Relaxed structures: SrAl2O4

In SrAl2O4, one O atom in 24 (site 2 of 4) was replaced by N, F or P. All runs used one cell of 42 atoms, in which the atoms and the lattice relaxed.

SrAl2O4 (P63), relaxed in PBEsol:
{"group": "P6_3", "cell": {"a": 8.898, "c": 8.371}, "sites": [["Al", "6c", 0.0165, 0.339, 0.053], ["Al", "6c", 0.021, 0.3366, 0.4458], ["O", "6c", 0.0952, 0.5524, 0.9796], ["O", "6c", 0.0994, 0.3693, 0.2489], ["O", "6c", 0.11, 0.2287, 0.9597], ["O", "6c", 0.2082, 0.4185, 0.5659], ["Sr", "2a", 0, 0, 0.2417], ["Sr", "2b", "1/3", "2/3", 0.2139], ["Sr", "2b", "1/3", "2/3", 0.757]]}

SrAl2O4 (P63), relaxed in r2SCAN:
{"group": "P6_3", "cell": {"a": 8.904, "c": 8.401}, "sites": [["Al", "6c", 0.0161, 0.3392, 0.0531], ["Al", "6c", 0.0201, 0.3364, 0.4454], ["O", "6c", 0.0936, 0.5514, 0.9806], ["O", "6c", 0.0947, 0.3677, 0.2488], ["O", "6c", 0.1112, 0.231, 0.9612], ["O", "6c", 0.2081, 0.418, 0.5622], ["Sr", "2a", 0, 0, 0.2406], ["Sr", "2b", "1/3", "2/3", 0.219], ["Sr", "2b", "1/3", "2/3", 0.7571]]}

SrAl2O4 (P63), relaxed in HSE06:
{"group": "P6_3", "cell": {"a": 8.913, "c": 8.418}, "sites": [["Al", "6c", 0.0162, 0.6774, 0.9465], ["Al", "6c", 0.0206, 0.6829, 0.5547], ["O", "6c", 0.093, 0.5426, 0.0199], ["O", "6c", 0.0946, 0.7253, 0.751], ["O", "6c", 0.1128, 0.8806, 0.0382], ["O", "6c", 0.2077, 0.7906, 0.4377], ["Sr", "2a", 0, 0, 0.2544], ["Sr", "2b", "1/3", "2/3", 0.2446], ["Sr", "2b", "1/3", "2/3", 0.7862]]}

N substituting for O (site 2 of 4) in SrAl2O4 (P63), 1 in 24, spin-polarized, relaxed in PBEsol:
42
Lattice="-0.0004 0.0012 8.37 8.9162 -0.0018 -0.0004 -4.4597 7.7452 0.0012" pbc="T T T"
O -1.53 4.211 0.136
O 1.663 4.269 0.113
O -0.023 7.023 0.194
O -2.928 6.815 0.344
O 2.927 6.887 0.326
O 0.049 1.801 0.386
Al 3.175 5.14 0.443
Al 2.919 0.157 0.466
Al 7.327 2.465 0.452
Sr 0.084 5.107 1.993
O 2.806 0.81 2.098
O 6.797 2.151 2.096
O 3.654 4.881 2.115
Sr 0.006 0.031 2.162
Sr 4.438 2.598 2.413
N -1.653 6.074 3.557
Al 2.94 0.16 3.739
Al 7.306 2.509 3.746
O -0.014 3.243 3.656
O 1.628 6.124 3.663
Al 3.064 5.118 3.761
O 4.491 0.753 4.36
O 2.814 3.474 4.379
O 5.98 3.492 4.406
O 1.531 0.87 4.517
O 7.398 0.906 4.475
Al -2.905 5.257 4.649
O 4.389 5.947 4.558
Al 1.533 7.59 4.634
Al 1.29 2.61 4.65
Sr 4.451 2.567 6.242
Sr 8.905 0.014 6.319
O 0.727 2.827 6.301
O -2.335 5.652 6.267
O 1.602 6.999 6.288
Sr 0.035 5.151 6.574
O 2.796 1.59 7.813
O 6.152 1.626 7.813
O 4.493 4.499 7.838
Al 1.37 2.611 7.928
Al -2.836 5.254 7.918
Al 1.522 7.625 7.933

N substituting for O (site 2 of 4) in SrAl2O4 (P63), 1 in 24, spin-polarized, relaxed in r2SCAN:
42
Lattice="0.0031 -0.0012 8.4008 8.9219 -0.0025 0.0034 -4.4631 7.7513 -0.0028" pbc="T T T"
O -1.54 4.21 0.13
O 1.678 4.262 0.104
O -0.02 7.044 0.202
O -2.915 6.813 0.329
O 2.915 6.882 0.305
O 0.051 1.818 0.372
Al 3.171 5.145 0.446
Al 2.922 0.153 0.472
Al 7.34 2.472 0.462
Sr 0.092 5.103 2
O 2.807 0.794 2.101
O 6.837 2.171 2.109
O 3.619 4.903 2.123
Sr 0.002 0.032 2.175
Sr 4.447 2.604 2.375
N -1.668 6.083 3.578
Al 2.944 0.165 3.738
O -0.015 3.239 3.702
O 1.631 6.123 3.714
Al 7.314 2.51 3.764
Al 3.063 5.118 3.777
O 4.493 0.739 4.356
O 2.808 3.48 4.384
O 5.998 3.497 4.416
O 1.547 0.877 4.52
O 7.387 0.91 4.486
O 4.393 5.927 4.57
Al 1.3 2.607 4.669
Al -2.91 5.252 4.67
Al 1.529 7.601 4.653
Sr 4.458 2.562 6.262
O 0.764 2.813 6.323
O -2.356 5.631 6.289
O 1.58 7.047 6.312
Sr -0.003 0.013 6.354
Sr 0.042 5.15 6.565
O 2.798 1.582 7.86
O 6.16 1.625 7.882
O 4.504 4.5 7.901
Al -2.834 5.251 7.943
Al 1.382 2.609 7.952
Al 1.52 7.635 7.964

N substituting for O (site 2 of 4) in SrAl2O4 (P63), 1 in 24, spin-polarized, relaxed in HSE06:
42
Lattice="0.0029 -0.0061 8.4235 8.9296 -0.0026 0.0031 -4.4671 7.7593 -0.0072" pbc="T T T"
O -1.558 4.216 0.143
O 1.674 4.257 0.122
O -0.017 7.053 0.192
O -2.908 6.825 0.323
O 2.908 6.877 0.299
O 0.038 1.828 0.354
Al 3.169 5.141 0.45
Al 2.932 0.157 0.471
Al 7.334 2.478 0.463
Sr 0.085 5.112 2.02
Sr -0.002 0.036 2.131
O 2.831 0.789 2.104
O 6.839 2.173 2.112
O 3.628 4.902 2.124
Sr 4.453 2.606 2.421
N -1.668 6.089 3.599
Al 2.944 0.167 3.745
O -0.015 3.23 3.703
O 1.646 6.133 3.712
Al 7.323 2.502 3.768
Al 3.074 5.126 3.777
O 4.492 0.731 4.373
O 2.812 3.49 4.385
O 6.013 3.492 4.428
O 1.553 0.89 4.525
O 7.383 0.906 4.496
O 4.409 5.918 4.578
Al 1.305 2.62 4.677
Al -2.903 5.244 4.69
Al 1.523 7.601 4.662
Sr -0.002 0.008 6.325
Sr 4.461 2.561 6.289
O 0.784 2.838 6.334
O -2.354 5.612 6.311
O 1.57 7.049 6.322
Sr 0.037 5.156 6.632
O 2.792 1.578 7.88
O 6.165 1.618 7.902
O 4.5 4.508 7.917
Al 1.379 2.607 7.968
Al -2.845 5.254 7.965
Al 1.523 7.637 7.974

F substituting for O (site 2 of 4) in SrAl2O4 (P63), 1 in 24, spin-polarized, relaxed in PBEsol:
42
Lattice="0.0045 -0.003 8.4321 8.957 -0.0207 0.0048 -4.4964 7.7347 -0.0052" pbc="T T T"
O -1.534 4.214 0.138
O 1.646 4.264 0.133
O -0.031 6.951 0.127
O -2.948 6.814 0.349
O 2.931 6.866 0.302
O 0.042 1.786 0.352
Al 7.363 2.444 0.444
Al 3.18 5.12 0.434
Al 2.97 0.12 0.465
Sr 0.116 5.09 1.953
Sr 8.898 -0.011 2.137
O 2.995 0.66 2.14
O 6.861 2.123 2.101
O 3.652 4.903 2.12
Sr 4.481 2.614 2.329
O -0.047 3.313 3.728
F -1.802 6.139 3.716
O 1.599 6.091 3.683
Al 2.958 0.239 3.815
Al 7.335 2.496 3.759
Al 3.053 5.089 3.773
O 2.838 3.42 4.351
O 5.997 3.51 4.362
O 4.491 0.694 4.501
O 1.474 0.851 4.47
O 7.404 0.906 4.509
O 4.378 5.94 4.583
Al 1.286 2.614 4.659
Al 1.528 7.547 4.68
Al -3.018 5.222 4.778
Sr 4.454 2.529 6.315
O 0.811 2.783 6.345
O -2.349 5.637 6.32
O 1.665 6.947 6.328
Sr 8.864 0.049 6.383
Sr 0.045 5.114 6.624
O 6.182 1.601 7.872
O 4.517 4.457 7.917
O 2.861 1.614 7.972
Al 1.4 2.59 8
Al -2.854 5.246 7.985
Al 1.522 7.584 7.969

F substituting for O (site 2 of 4) in SrAl2O4 (P63), 1 in 24, spin-polarized, relaxed in r2SCAN:
42
Lattice="0.0002 -0.0116 8.4763 8.9546 -0.0227 0.0002 -4.497 7.7353 -0.0108" pbc="T T T"
O -1.55 4.211 0.118
O 1.642 4.265 0.112
O -0.035 6.953 0.08
O 0.039 1.801 0.323
O -2.936 6.817 0.321
O 2.909 6.863 0.294
Al 7.366 2.449 0.439
Al 3.159 5.127 0.432
Al 2.981 0.107 0.469
Sr 0.102 5.101 1.96
O 6.903 2.154 2.106
O 3.595 4.91 2.119
Sr 8.882 -0.011 2.155
O 3.06 0.578 2.155
Sr 4.483 2.618 2.246
O 1.592 6.085 3.732
Al 2.967 0.226 3.831
Al 7.327 2.501 3.775
O -0.062 3.322 3.807
Al 3.039 5.081 3.778
F -1.798 6.138 3.784
O 1.482 0.857 4.445
O 2.823 3.423 4.354
O 5.991 3.511 4.359
O 7.377 0.912 4.513
O 4.472 0.649 4.564
O 4.374 5.924 4.566
Al 1.292 2.607 4.678
Al 1.523 7.545 4.712
Al -3.031 5.211 4.793
Sr 4.434 2.525 6.343
O -2.399 5.604 6.347
Sr 8.871 0.034 6.414
O 0.879 2.746 6.374
O 1.684 6.967 6.357
Sr 0.043 5.1 6.616
O 6.159 1.591 7.956
Al 1.404 2.585 8.043
O 4.506 4.453 7.996
Al -2.865 5.237 8.021
Al 1.514 7.578 7.996
O 2.867 1.624 8.087

P substituting for O (site 2 of 4) in SrAl2O4 (P63), 1 in 24, spin-polarized, relaxed in PBEsol:
42
Lattice="-0.0604 0.0102 8.3976 8.9868 -0.0162 -0.064 -4.5074 7.7635 0.0413" pbc="T T T"
O -1.378 4.261 0.034
O 3.055 6.891 0.239
O 0.069 7.097 0.303
Al 7.446 2.54 0.416
Al 3.254 5.142 0.406
O -2.887 6.884 0.424
Al 3.037 0.193 0.497
O 0.144 1.982 0.562
Sr 0.428 4.891 1.822
O 2.888 1.062 2.033
O 6.83 2.285 2.046
Sr 0.02 0.135 2.17
O 3.265 4.872 2.159
Sr 4.501 2.77 2.422
P -1.971 5.865 2.974
Al 2.936 0.281 3.624
Al 7.312 2.525 3.727
O -0.072 3.271 3.736
O 1.416 6.05 3.841
Al 2.882 5.089 3.879
O 7.383 0.849 4.328
O 1.45 0.833 4.404
O 4.458 0.79 4.351
O 2.733 3.436 4.5
O 5.981 3.406 4.545
Al 1.218 2.553 4.689
O 4.207 5.826 4.743
Al 1.432 7.616 4.654
Al 5.839 5.176 4.754
Sr 8.882 0.017 6.243
Sr 4.469 2.524 6.329
O 0.565 2.651 6.322
O -2.468 5.718 6.345
O 1.496 7.08 6.323
Sr -0.013 5.125 6.421
O 2.757 1.537 7.744
O 6.291 1.628 7.792
Al 1.358 2.587 7.895
Al -2.813 5.314 8.047
Al 1.526 7.654 7.978
O 4.641 4.425 8.123
O 1.752 4.293 8.215

P substituting for O (site 2 of 4) in SrAl2O4 (P63), 1 in 24, spin-polarized, relaxed in r2SCAN:
42
Lattice="-0.0634 0.0007 8.441 8.9926 -0.0047 -0.0675 -4.5004 7.7803 0.0344" pbc="T T T"
O -1.397 4.273 0.049
O 3.044 6.907 0.225
O 0.076 7.149 0.292
Al 7.459 2.566 0.418
Al 3.249 5.168 0.411
O -2.872 6.917 0.361
Al 3.03 0.204 0.485
O 0.154 2.019 0.545
Sr 0.429 4.884 1.831
O 2.874 1.036 2.037
O 6.871 2.295 2.051
Sr 0.027 0.15 2.168
O 3.243 4.894 2.16
Sr 4.511 2.774 2.361
P -1.931 5.889 3.066
Al 2.945 0.304 3.64
Al 7.315 2.513 3.739
O -0.081 3.247 3.773
Al 2.887 5.094 3.884
O 1.431 6.059 3.89
O 4.47 0.786 4.349
O 7.378 0.844 4.34
O 1.475 0.85 4.432
O 5.989 3.399 4.54
O 2.717 3.45 4.501
Al 1.22 2.559 4.716
O 4.223 5.809 4.736
Al 1.442 7.634 4.673
Al 5.843 5.154 4.777
Sr 8.917 0.001 6.28
Sr 4.477 2.525 6.348
O 0.595 2.658 6.351
Sr -0.01 5.145 6.434
O -2.5 5.665 6.379
O 1.483 7.144 6.351
O 2.764 1.559 7.807
O 6.299 1.637 7.861
Al 1.364 2.604 7.925
Al 1.529 7.684 8.011
Al -2.821 5.316 8.088
O 1.764 4.3 8.249
O 4.643 4.45 8.202

P substituting for O (site 2 of 4) in SrAl2O4 (P63), 1 in 24, spin-polarized, relaxed in HSE06:
42
Lattice="-0.0641 -0.0157 8.4674 8.9939 -0.0013 -0.0683 -4.4981 7.8047 0.0196" pbc="T T T"
O -1.421 4.288 0.063
O 3.027 6.924 0.241
O 0.07 7.165 0.215
O -2.862 6.942 0.347
Al 7.441 2.582 0.418
Al 3.242 5.184 0.415
Al 3.037 0.205 0.472
O 0.137 2.035 0.529
Sr 0.423 4.881 1.85
O 2.914 1.013 2.04
Sr 0.044 0.163 2.129
O 6.851 2.315 2.05
O 3.263 4.893 2.159
Sr 4.5 2.775 2.403
P -1.918 5.904 3.096
Al 2.945 0.301 3.652
Al 7.312 2.511 3.736
O -0.083 3.229 3.76
Al 2.901 5.108 3.88
O 1.451 6.079 3.874
O 7.369 0.842 4.333
O 4.463 0.763 4.39
O 1.478 0.867 4.431
O 2.717 3.464 4.493
O 5.987 3.39 4.551
Al 1.22 2.577 4.721
O 4.242 5.805 4.738
Al 1.447 7.644 4.671
Al 5.858 5.142 4.797
Sr 8.909 -0.006 6.234
O 1.535 7.152 6.348
Sr 4.473 2.521 6.375
O 0.611 2.684 6.36
O -2.484 5.65 6.395
Sr -0.002 5.177 6.524
O 2.755 1.559 7.839
O 6.29 1.624 7.887
Al 1.355 2.602 7.944
Al 1.541 7.694 8.01
Al -2.833 5.324 8.102
O 4.627 4.475 8.193
O 1.752 4.294 8.299
